Relaxed structures: CdAlInTe4

In CdAlInTe4, every In atom was replaced by Sc, Ga or Tl. Each began in the structure of CdAlInTe4, and the atoms and the lattice relaxed within its symmetry.

CdScAlTe4 (I-4), relaxed in PBE (GPAW):
{"group": "I-4", "cell": {"a": 6.262, "c": 12.63}, "sites": [["Al", "2b", 0, 0, 0.5], ["Cd", "2a", 0, 0, 0], ["Sc", "2d", 0, 0.5, 0.75], ["Te", "8g", 0.2173, 0.2519, 0.3699]]}

CdAlGaTe4 (I-4), relaxed in r2SCAN (VASP):
{"group": "I-4", "cell": {"a": 6.231, "c": 11.893}, "sites": [["Al", "2b", 0, 0, 0.5], ["Cd", "2a", 0, 0, 0], ["Ga", "2d", 0, 0.5, 0.75], ["Te", "8g", 0.2276, 0.2432, 0.3635]]}

CdAlGaTe4 (I-4), relaxed in PBE (GPAW):
{"group": "I-4", "cell": {"a": 6.255, "c": 12.019}, "sites": [["Al", "2b", 0, 0, 0.5], ["Cd", "2a", 0, 0, 0], ["Ga", "2d", 0, 0.5, 0.75], ["Te", "8g", 0.2258, 0.2459, 0.3633]]}

CdAlTlTe4 (I-4), relaxed in PBE (GPAW):
{"group": "I-4", "cell": {"a": 6.235, "c": 12.738}, "sites": [["Al", "2b", 0, 0, 0.5], ["Cd", "2a", 0, 0, 0], ["Te", "8g", 0.2034, 0.267, 0.3714], ["Tl", "2d", 0, 0.5, 0.75]]}

CdAlTlTe4 (I-4), held on the lattice of CdAlInTe4, relaxed in r2SCAN (VASP):
{"group": "I-4", "cell": {"a": 6.243, "c": 12.371}, "sites": [["Al", "2b", 0, 0, 0.5], ["Cd", "2a", 0, 0, 0], ["Te", "8g", 0.2047, 0.2645, 0.3706], ["Tl", "2d", 0, 0.5, 0.75]]}

CdAlTlTe4 (I-4), held on the lattice of CdAlInTe4, relaxed in PBE (GPAW):
{"group": "I-4", "cell": {"a": 6.263, "c": 12.474}, "sites": [["Al", "2b", 0, 0, 0.5], ["Cd", "2a", 0, 0, 0], ["Te", "8g", 0.2028, 0.2675, 0.3702], ["Tl", "2d", 0, 0.5, 0.75]]}
